Relaxed structures: SnGe3Te4

In SnGe3Te4, every Te atom was replaced by S or Se. Each began in the structure of SnGe3Te4, and the atoms and the lattice relaxed within its symmetry.

SnGe3S4 (Cm), relaxed in PBEsol (GPAW):
{"group": "Cm", "cell": {"a": 11.413, "b": 7.609, "c": 4.002, "beta": 109.58}, "sites": [["Ge", "2a", 0.0121, 0, 0.1273], ["Ge", "4b", 0.2508, 0.2513, 0.8474], ["S", "2a", 0.235, 0, 0.421], ["S", "2a", 0.2375, 0.5, 0.4293], ["S", "4b", 0.0307, 0.2402, 0.7188], ["Sn", "2a", 0.4945, 0, 0.1419]]}

SnGe3Se4 (Cm), relaxed in PBEsol (GPAW):
{"group": "Cm", "cell": {"a": 11.38, "b": 7.99, "c": 4.039, "beta": 91.09}, "sites": [["Ge", "2a", 0.0021, 0, 0.9898], ["Ge", "4b", 0.2467, 0.2488, 0.5087], ["Se", "2a", 0.2528, 0, 0.9555], ["Se", "2a", 0.2647, 0.5, 0.9536], ["Se", "4b", 0.0131, 0.2379, 0.4647], ["Sn", "2a", 0.0027, 0.5, 0.9865]]}
